Relaxed structures: ScGaAl2N4

A uniaxial stress strained ScGaAl2N4 along [001]. Positive strain is tensile. Indices refer to the conventional cell of the ordered crystal (Cm). On the hexagonal axes of the simpler crystal in which Sc and Ga aren't told apart, [001] is of the type <10-10>. The atoms and the rest of the lattice relaxed, so that the only stress is the imposed one.

ScGaAl2N4 (Cm), -1% uniaxial strain along [001], relaxed in PBEsol (Quantum ESPRESSO):
{"group": "Cm", "cell": {"a": 11.743, "b": 3.229, "c": 5.527, "beta": 118.03}, "sites": [["Al", "2a", 0.002, 0, 0.3379], ["Al", "2a", 0.4967, 0, 0.8256], ["Ga", "2a", 0.2489, 0.5, 0.4141], ["N", "2a", 0.0511, 0, 0.721], ["N", "2a", 0.0552, 0.5, 0.2203], ["N", "2a", 0.3132, 0, 0.6328], ["N", "2a", 0.3208, 0.5, 0.1655], ["Sc", "2a", 0.2521, 0, 0.9229]]}

ScGaAl2N4 (Cm), -1% uniaxial strain along [001], relaxed in r2SCAN (VASP):
{"group": "Cm", "cell": {"a": 11.769, "b": 3.231, "c": 5.527, "beta": 117.9}, "sites": [["Al", "2a", 0.0018, 0, 0.3378], ["Al", "2a", 0.4962, 0, 0.8249], ["Ga", "2a", 0.2491, 0.5, 0.4142], ["N", "2a", 0.0501, 0, 0.7199], ["N", "2a", 0.0551, 0.5, 0.2201], ["N", "2a", 0.3139, 0, 0.6327], ["N", "2a", 0.322, 0.5, 0.1674], ["Sc", "2a", 0.2519, 0, 0.9229]]}

ScGaAl2N4 (Cm), -2% uniaxial strain along [001], relaxed in PBEsol (Quantum ESPRESSO):
{"group": "Cm", "cell": {"a": 11.744, "b": 3.238, "c": 5.471, "beta": 117.65}, "sites": [["Al", "2a", 0.0019, 0, 0.337], ["Al", "2a", 0.4963, 0, 0.8253], ["Ga", "2a", 0.249, 0.5, 0.4146], ["N", "2a", 0.0507, 0, 0.7217], ["N", "2a", 0.0561, 0.5, 0.222], ["N", "2a", 0.3135, 0, 0.6325], ["N", "2a", 0.3215, 0.5, 0.164], ["Sc", "2a", 0.2511, 0, 0.9229]]}

ScGaAl2N4 (Cm), -2% uniaxial strain along [001], relaxed in r2SCAN (VASP):
{"group": "Cm", "cell": {"a": 11.768, "b": 3.24, "c": 5.471, "beta": 117.53}, "sites": [["Al", "2a", 0.0017, 0, 0.337], ["Al", "2a", 0.4958, 0, 0.8246], ["Ga", "2a", 0.2491, 0.5, 0.4148], ["N", "2a", 0.0497, 0, 0.7206], ["N", "2a", 0.0559, 0.5, 0.2217], ["N", "2a", 0.3142, 0, 0.6323], ["N", "2a", 0.3227, 0.5, 0.166], ["Sc", "2a", 0.2508, 0, 0.923]]}

ScGaAl2N4 (Cm), -3% uniaxial strain along [001], relaxed in PBEsol (Quantum ESPRESSO):
{"group": "Cm", "cell": {"a": 11.741, "b": 3.248, "c": 5.415, "beta": 117.26}, "sites": [["Al", "2a", 0.0019, 0, 0.3361], ["Al", "2a", 0.4959, 0, 0.8248], ["Ga", "2a", 0.249, 0.5, 0.4153], ["N", "2a", 0.0503, 0, 0.7225], ["N", "2a", 0.0569, 0.5, 0.2237], ["N", "2a", 0.3137, 0, 0.632], ["N", "2a", 0.3222, 0.5, 0.1624], ["Sc", "2a", 0.2501, 0, 0.9232]]}

ScGaAl2N4 (Cm), -3% uniaxial strain along [001], relaxed in r2SCAN (VASP):
{"group": "Cm", "cell": {"a": 11.764, "b": 3.249, "c": 5.415, "beta": 117.15}, "sites": [["Al", "2a", 0.0018, 0, 0.3363], ["Al", "2a", 0.4954, 0, 0.8244], ["Ga", "2a", 0.2494, 0.5, 0.4153], ["N", "2a", 0.0491, 0, 0.7213], ["N", "2a", 0.0568, 0.5, 0.2235], ["N", "2a", 0.3144, 0, 0.6318], ["N", "2a", 0.3234, 0.5, 0.1642], ["Sc", "2a", 0.2497, 0, 0.9232]]}

ScGaAl2N4 (Cm), -3% uniaxial strain along [001], other dimensions held, relaxed in PBEsol (Quantum ESPRESSO):
{"group": "Cm", "cell": {"a": 11.657, "b": 3.221, "c": 5.415, "beta": 117.67}, "sites": [["Al", "2a", 0.0037, 0.5, 0.8326], ["Al", "2a", 0.4978, 0.5, 0.3325], ["Ga", "2a", 0.2514, 0, 0.9172], ["N", "2a", 0.1782, 0, 0.5203], ["N", "2a", 0.1866, 0.5, 0.0048], ["N", "2a", 0.4439, 0, 0.1103], ["N", "2a", 0.4494, 0.5, 0.6214], ["Sc", "2a", 0.249, 0.5, 0.421]]}

ScGaAl2N4 (Cm), -3% uniaxial strain along [001], other dimensions held, relaxed in r2SCAN (VASP):
{"group": "Cm", "cell": {"a": 11.689, "b": 3.223, "c": 5.415, "beta": 117.56}, "sites": [["Al", "2a", 0.0021, 0, 0.337], ["Al", "2a", 0.4957, 0, 0.8248], ["Ga", "2a", 0.249, 0.5, 0.4144], ["N", "2a", 0.0494, 0, 0.7214], ["N", "2a", 0.0561, 0.5, 0.2225], ["N", "2a", 0.3141, 0, 0.6315], ["N", "2a", 0.3231, 0.5, 0.1656], ["Sc", "2a", 0.2505, 0, 0.9228]]}
